Relaxed structures: RuSi

In RuSi, one Si atom in 16 was replaced by Li, Fe or Pt. All runs used one cell of 32 atoms, in which the atoms and the lattice relaxed.

RuSi (Pm-3m), relaxed in HISS:
{"group": "Pm-3m", "cell": {"a": 2.886}, "sites": [["Ru", "1a", 0, 0, 0], ["Si", "1b", 0.5, 0.5, 0.5]]}

Li substituting for Si in RuSi (Pm-3m), 1 in 16, relaxed in r2SCAN:
{"group": "Fm-3m", "cell": {"a": 11.628}, "sites": [["Li", "4b", 0, 0, 0.5], ["Ru", "32f", 0.1239, 0.1239, 0.1239], ["Ru", "32f", 0.128, 0.128, 0.372], ["Si", "4a", 0, 0, 0], ["Si", "8c", 0.25, 0.25, 0.25], ["Si", "24d", 0, 0.25, 0.25], ["Si", "24e", 0, 0, 0.2556]]}

Li substituting for Si in RuSi (Pm-3m), 1 in 16, relaxed in PBEsol:
{"group": "Fm-3m", "cell": {"a": 11.613}, "sites": [["Li", "4b", 0, 0, 0.5], ["Ru", "32f", 0.124, 0.124, 0.124], ["Ru", "32f", 0.1278, 0.1278, 0.3722], ["Si", "4a", 0, 0, 0], ["Si", "8c", 0.25, 0.25, 0.25], ["Si", "24d", 0, 0.25, 0.25], ["Si", "24e", 0, 0, 0.2558]]}

Li substituting for Si in RuSi (Pm-3m), 1 in 16, relaxed in r2SCAN+rVV10:
{"group": "Fm-3m", "cell": {"a": 11.607}, "sites": [["Li", "4b", 0, 0, 0.5], ["Ru", "32f", 0.1239, 0.1239, 0.1239], ["Ru", "32f", 0.1279, 0.1279, 0.3721], ["Si", "4a", 0, 0, 0], ["Si", "8c", 0.25, 0.25, 0.25], ["Si", "24d", 0, 0.25, 0.25], ["Si", "24e", 0, 0, 0.2556]]}

Fe substituting for Si in RuSi (Pm-3m), 1 in 16, spin-polarized, relaxed in r2SCAN:
{"group": "Fm-3m", "cell": {"a": 11.663}, "sites": [["Fe", "4b", 0, 0, 0.5], ["Ru", "32f", 0.1245, 0.1245, 0.1245], ["Ru", "32f", 0.1269, 0.1269, 0.3731], ["Si", "4a", 0, 0, 0], ["Si", "8c", 0.25, 0.25, 0.25], ["Si", "24d", 0, 0.25, 0.25], ["Si", "24e", 0, 0, 0.2523]]}

Fe substituting for Si in RuSi (Pm-3m), 1 in 16, spin-polarized, relaxed in PBEsol:
{"group": "Fm-3m", "cell": {"a": 11.644}, "sites": [["Fe", "4b", 0, 0, 0.5], ["Ru", "32f", 0.1246, 0.1246, 0.1246], ["Ru", "32f", 0.1267, 0.1267, 0.3733], ["Si", "4a", 0, 0, 0], ["Si", "8c", 0.25, 0.25, 0.25], ["Si", "24d", 0, 0.25, 0.25], ["Si", "24e", 0, 0, 0.2526]]}

Fe substituting for Si in RuSi (Pm-3m), 1 in 16, spin-polarized, relaxed in r2SCAN+rVV10:
{"group": "Fm-3m", "cell": {"a": 11.642}, "sites": [["Fe", "4b", 0, 0, 0.5], ["Ru", "32f", 0.1245, 0.1245, 0.1245], ["Ru", "32f", 0.1269, 0.1269, 0.3731], ["Si", "4a", 0, 0, 0], ["Si", "8c", 0.25, 0.25, 0.25], ["Si", "24d", 0, 0.25, 0.25], ["Si", "24e", 0, 0, 0.2523]]}

Pt substituting for Si in RuSi (Pm-3m), 1 in 16, relaxed in r2SCAN:
{"group": "Fm-3m", "cell": {"a": 11.708}, "sites": [["Pt", "4b", 0, 0, 0.5], ["Ru", "32f", 0.1242, 0.1242, 0.1242], ["Ru", "32f", 0.1285, 0.1285, 0.3715], ["Si", "4a", 0, 0, 0], ["Si", "8c", 0.25, 0.25, 0.25], ["Si", "24d", 0, 0.25, 0.25], ["Si", "24e", 0, 0, 0.2505]]}

Pt substituting for Si in RuSi (Pm-3m), 1 in 16, relaxed in PBEsol:
{"group": "Fm-3m", "cell": {"a": 11.69}, "sites": [["Pt", "4b", 0, 0, 0.5], ["Ru", "32f", 0.1243, 0.1243, 0.1243], ["Ru", "32f", 0.1282, 0.1282, 0.3718], ["Si", "4a", 0, 0, 0], ["Si", "8c", 0.25, 0.25, 0.25], ["Si", "24d", 0, 0.25, 0.25], ["Si", "24e", 0, 0, 0.2509]]}

Pt substituting for Si in RuSi (Pm-3m), 1 in 16, relaxed in r2SCAN+rVV10:
{"group": "Fm-3m", "cell": {"a": 11.687}, "sites": [["Pt", "4b", 0, 0, 0.5], ["Ru", "32f", 0.1242, 0.1242, 0.1242], ["Ru", "32f", 0.1284, 0.1284, 0.3716], ["Si", "4a", 0, 0, 0], ["Si", "8c", 0.25, 0.25, 0.25], ["Si", "24d", 0, 0.25, 0.25], ["Si", "24e", 0, 0, 0.2505]]}

Pt substituting for Si in RuSi (Pm-3m), 1 in 16, relaxed in HSE06:
{"group": "Fm-3m", "cell": {"a": 11.659}, "sites": [["Pt", "4b", 0, 0, 0.5], ["Ru", "32f", 0.1242, 0.1242, 0.1242], ["Ru", "32f", 0.1283, 0.1283, 0.3717], ["Si", "4a", 0, 0, 0], ["Si", "8c", 0.25, 0.25, 0.25], ["Si", "24d", 0, 0.25, 0.25], ["Si", "24e", 0, 0, 0.25]]}

Pt substituting for Si in RuSi (Pm-3m), 1 in 16, relaxed in HISS:
{"group": "Fm-3m", "cell": {"a": 11.603}, "sites": [["Pt", "4b", 0, 0, 0.5], ["Ru", "32f", 0.1242, 0.1242, 0.1242], ["Ru", "32f", 0.1283, 0.1283, 0.3717], ["Si", "4a", 0, 0, 0], ["Si", "8c", 0.25, 0.25, 0.25], ["Si", "24d", 0, 0.25, 0.25], ["Si", "24e", 0, 0, 0.2497]]}
